Relaxed structures: Sb2Se2Te

A uniaxial stress strained Sb2Se2Te along [0001]. Positive strain is tensile. The atoms and the rest of the lattice relaxed, so that the only stress is the imposed one.

Sb2Se2Te (R3m), relaxed in rev-vdW-DF2 (Quantum ESPRESSO):
{"group": "R3m", "cell": {"a": 4.151, "c": 29.098}, "sites": [["Sb", "3a", 0, 0, 0.0028], ["Sb", "3a", 0, 0, 0.2096], ["Se", "3a", 0, 0, 0.605], ["Se", "3a", 0, 0, 0.8236], ["Te", "3a", 0, 0, 0.3973]]}

Sb2Se2Te (R3m), relaxed in PBEsol+D3(BJ) (GPAW):
{"group": "R3m", "cell": {"a": 4.046, "c": 27.86}, "sites": [["Sb", "3a", 0, 0, 0.004], ["Sb", "3a", 0, 0, 0.2086], ["Se", "3a", 0, 0, 0.6048], ["Se", "3a", 0, 0, 0.8201], ["Te", "3a", 0, 0, 0.4008]]}

Sb2Se2Te (R3m), -0.5% uniaxial strain along [0001], relaxed in rev-vdW-DF2 (Quantum ESPRESSO):
{"group": "R3m", "cell": {"a": 4.155, "c": 28.957}, "sites": [["Sb", "3a", 0, 0, 0.7905], ["Sb", "3a", 0, 0, 0.9971], ["Se", "3a", 0, 0, 0.1767], ["Se", "3a", 0, 0, 0.395], ["Te", "3a", 0, 0, 0.6024]]}

Sb2Se2Te (R3m), -0.5% uniaxial strain along [0001], relaxed in r2SCAN+D3(BJ) (VASP):
{"group": "R3m", "cell": {"a": 4.114, "c": 29.365}, "sites": [["Sb", "3a", 0, 0, 0.7893], ["Sb", "3a", 0, 0, 0.9986], ["Se", "3a", 0, 0, 0.1738], ["Se", "3a", 0, 0, 0.3948], ["Te", "3a", 0, 0, 0.6052]]}

Sb2Se2Te (R3m), +0.5% uniaxial strain along [0001], relaxed in rev-vdW-DF2 (Quantum ESPRESSO):
{"group": "R3m", "cell": {"a": 4.146, "c": 29.248}, "sites": [["Sb", "3a", 0, 0, 0.7902], ["Sb", "3a", 0, 0, 0.9974], ["Se", "3a", 0, 0, 0.1761], ["Se", "3a", 0, 0, 0.3949], ["Te", "3a", 0, 0, 0.6031]]}

Sb2Se2Te (R3m), +0.5% uniaxial strain along [0001], relaxed in r2SCAN+D3(BJ) (VASP):
{"group": "R3m", "cell": {"a": 4.107, "c": 29.661}, "sites": [["Sb", "3a", 0, 0, 0.789], ["Sb", "3a", 0, 0, 0.9989], ["Se", "3a", 0, 0, 0.1732], ["Se", "3a", 0, 0, 0.3948], ["Te", "3a", 0, 0, 0.6059]]}

Sb2Se2Te (R3m), +1% uniaxial strain along [0001], relaxed in rev-vdW-DF2 (Quantum ESPRESSO):
{"group": "R3m", "cell": {"a": 4.142, "c": 29.394}, "sites": [["Sb", "3a", 0, 0, 0.0024], ["Sb", "3a", 0, 0, 0.2099], ["Se", "3a", 0, 0, 0.6051], ["Se", "3a", 0, 0, 0.8243], ["Te", "3a", 0, 0, 0.3965]]}

Sb2Se2Te (R3m), +1% uniaxial strain along [0001], relaxed in PBEsol+D3(BJ) (GPAW):
{"group": "R3m", "cell": {"a": 4.034, "c": 28.146}, "sites": [["Sb", "3a", 0, 0, 0.7912], ["Sb", "3a", 0, 0, 0.9962], ["Se", "3a", 0, 0, 0.1794], ["Se", "3a", 0, 0, 0.3951], ["Te", "3a", 0, 0, 0.5997]]}

Sb2Se2Te (R3m), +1% uniaxial strain along [0001], relaxed in r2SCAN+D3(BJ) (VASP):
{"group": "R3m", "cell": {"a": 4.103, "c": 29.808}, "sites": [["Sb", "3a", 0, 0, 0.0009], ["Sb", "3a", 0, 0, 0.2112], ["Se", "3a", 0, 0, 0.6053], ["Se", "3a", 0, 0, 0.8272], ["Te", "3a", 0, 0, 0.3937]]}

Sb2Se2Te (R3m), +1% uniaxial strain along [0001], other dimensions held, relaxed in rev-vdW-DF2 (Quantum ESPRESSO):
{"group": "R3m", "cell": {"a": 4.151, "c": 29.394}, "sites": [["Sb", "3a", 0, 0, 0.0023], ["Sb", "3a", 0, 0, 0.21], ["Se", "3a", 0, 0, 0.6051], ["Se", "3a", 0, 0, 0.8245], ["Te", "3a", 0, 0, 0.3964]]}

Sb2Se2Te (R3m), +1% uniaxial strain along [0001], other dimensions held, relaxed in r2SCAN+D3(BJ) (VASP):
{"group": "R3m", "cell": {"a": 4.111, "c": 29.808}, "sites": [["Sb", "3a", 0, 0, 0.0009], ["Sb", "3a", 0, 0, 0.2112], ["Se", "3a", 0, 0, 0.6053], ["Se", "3a", 0, 0, 0.8273], ["Te", "3a", 0, 0, 0.3936]]}
